Relaxed structures: Th2Sn3Bi3

In Th2Sn3Bi3, one Sn atom in 12 was replaced by Al, Sb or Pb. All runs used one cell of 32 atoms, in which the atoms and the lattice relaxed.

Th2Sn3Bi3 (R-3m), relaxed in r2SCAN:
{"group": "R-3m", "cell": {"a": 6.862, "c": 16.815}, "sites": [["Bi", "9e", 0, 0.5, 0], ["Sn", "9d", 0, 0.5, 0.5], ["Th", "3a", 0, 0, 0], ["Th", "3b", 0, 0, 0.5]]}

Th2Sn3Bi3 (R-3m), relaxed in PBEsol:
{"group": "R-3m", "cell": {"a": 6.776, "c": 16.597}, "sites": [["Bi", "9e", 0, 0.5, 0], ["Sn", "9d", 0, 0.5, 0.5], ["Th", "3a", 0, 0, 0], ["Th", "3b", 0, 0, 0.5]]}

Al substituting for Sn in Th2Sn3Bi3 (R-3m), 1 in 12, relaxed in r2SCAN:
{"group": "C2/m", "cell": {"a": 13.724, "b": 13.72, "c": 9.644, "beta": 90.1}, "sites": [["Al", "2b", 0, 0.5, 0], ["Bi", "2c", 0, 0, 0.5], ["Bi", "2d", 0, 0.5, 0.5], ["Bi", "4e", 0.25, 0.25, 0], ["Bi", "8j", 0.1233, 0.3772, 0.7578], ["Bi", "8j", 0.1259, 0.126, 0.7462], ["Sn", "2a", 0, 0, 0], ["Sn", "4f", 0.25, 0.25, 0.5], ["Sn", "8j", 0.1211, 0.3788, 0.2399], ["Sn", "8j", 0.1254, 0.1252, 0.2544], ["Th", "4g", 0, 0.2466, 0], ["Th", "4h", 0, 0.2554, 0.5], ["Th", "4i", 0.2445, 0.5, 0.4977], ["Th", "4i", 0.2462, 0, 0.9998]]}

Al substituting for Sn in Th2Sn3Bi3 (R-3m), 1 in 12, relaxed in PBEsol:
{"group": "C2/m", "cell": {"a": 13.539, "b": 13.533, "c": 9.542, "beta": 90.04}, "sites": [["Al", "2b", 0, 0.5, 0], ["Bi", "2c", 0, 0, 0.5], ["Bi", "2d", 0, 0.5, 0.5], ["Bi", "4e", 0.25, 0.25, 0], ["Bi", "8j", 0.1232, 0.3768, 0.7551], ["Bi", "8j", 0.1257, 0.1256, 0.7483], ["Sn", "2a", 0, 0, 0], ["Sn", "4f", 0.25, 0.25, 0.5], ["Sn", "8j", 0.1222, 0.378, 0.2438], ["Sn", "8j", 0.1254, 0.1254, 0.2516], ["Th", "4g", 0, 0.2492, 0], ["Th", "4h", 0, 0.2529, 0.5], ["Th", "4i", 0.2472, 0.5, 0.4995], ["Th", "4i", 0.2491, 0, 0.9997]]}

Sb substituting for Sn in Th2Sn3Bi3 (R-3m), 1 in 12, relaxed in r2SCAN:
{"group": "C2/m", "cell": {"a": 13.691, "b": 13.681, "c": 9.781, "beta": 90.17}, "sites": [["Bi", "2c", 0, 0, 0.5], ["Bi", "2d", 0, 0.5, 0.5], ["Bi", "4e", 0.25, 0.25, 0], ["Bi", "8j", 0.1248, 0.1246, 0.7559], ["Bi", "8j", 0.1265, 0.3736, 0.7423], ["Sb", "2b", 0, 0.5, 0], ["Sn", "2a", 0, 0, 0], ["Sn", "4f", 0.25, 0.25, 0.5], ["Sn", "8j", 0.1247, 0.1245, 0.2433], ["Sn", "8j", 0.1264, 0.3732, 0.2587], ["Th", "4g", 0, 0.2585, 0], ["Th", "4h", 0, 0.2442, 0.5], ["Th", "4i", 0.2393, 0.5, 0.0017], ["Th", "4i", 0.2437, 0, 0.4984]]}

Sb substituting for Sn in Th2Sn3Bi3 (R-3m), 1 in 12, relaxed in PBEsol:
{"group": "C2/m", "cell": {"a": 13.518, "b": 13.518, "c": 9.636, "beta": 90.07}, "sites": [["Bi", "2c", 0, 0, 0.5], ["Bi", "2d", 0, 0.5, 0.5], ["Bi", "4e", 0.25, 0.25, 0], ["Bi", "8j", 0.1248, 0.1247, 0.7531], ["Bi", "8j", 0.1259, 0.374, 0.7455], ["Sb", "2b", 0, 0.5, 0], ["Sn", "2a", 0, 0, 0], ["Sn", "4f", 0.25, 0.25, 0.5], ["Sn", "8j", 0.1248, 0.1247, 0.2469], ["Sn", "8j", 0.1262, 0.3738, 0.2549], ["Th", "4g", 0, 0.2552, 0], ["Th", "4h", 0, 0.247, 0.5], ["Th", "4i", 0.2441, 0.5, 0], ["Th", "4i", 0.2469, 0, 0.4992]]}

Pb substituting for Sn in Th2Sn3Bi3 (R-3m), 1 in 12, relaxed in r2SCAN:
{"group": "C2/m", "cell": {"a": 13.764, "b": 13.758, "c": 9.697, "beta": 90.02}, "sites": [["Bi", "2c", 0, 0, 0.5], ["Bi", "2d", 0, 0.5, 0.5], ["Bi", "4e", 0.25, 0.25, 0], ["Bi", "8j", 0.1249, 0.3752, 0.7475], ["Bi", "8j", 0.1254, 0.1255, 0.7516], ["Pb", "2a", 0, 0, 0], ["Sn", "2b", 0, 0.5, 0], ["Sn", "4f", 0.25, 0.25, 0.5], ["Sn", "8j", 0.1251, 0.3745, 0.2531], ["Sn", "8j", 0.1259, 0.1257, 0.2483], ["Th", "4g", 0, 0.2555, 0], ["Th", "4h", 0, 0.2487, 0.5], ["Th", "4i", 0.2438, 0.5, 0.001], ["Th", "4i", 0.2484, 0, 0.5002]]}

Pb substituting for Sn in Th2Sn3Bi3 (R-3m), 1 in 12, relaxed in PBEsol:
{"group": "C2/m", "cell": {"a": 13.581, "b": 13.577, "c": 9.581, "beta": 90.03}, "sites": [["Bi", "2c", 0, 0, 0.5], ["Bi", "2d", 0, 0.5, 0.5], ["Bi", "4e", 0.25, 0.25, 0], ["Bi", "8j", 0.1249, 0.1248, 0.7485], ["Bi", "8j", 0.1254, 0.3745, 0.7505], ["Pb", "2b", 0, 0.5, 0], ["Sn", "2a", 0, 0, 0], ["Sn", "4f", 0.25, 0.25, 0.5], ["Sn", "8j", 0.125, 0.1252, 0.2517], ["Sn", "8j", 0.1258, 0.3743, 0.2496], ["Th", "4g", 0, 0.246, 0], ["Th", "4h", 0, 0.2503, 0.5], ["Th", "4i", 0.2458, 0, 0.0006], ["Th", "4i", 0.2496, 0.5, 0.5003]]}
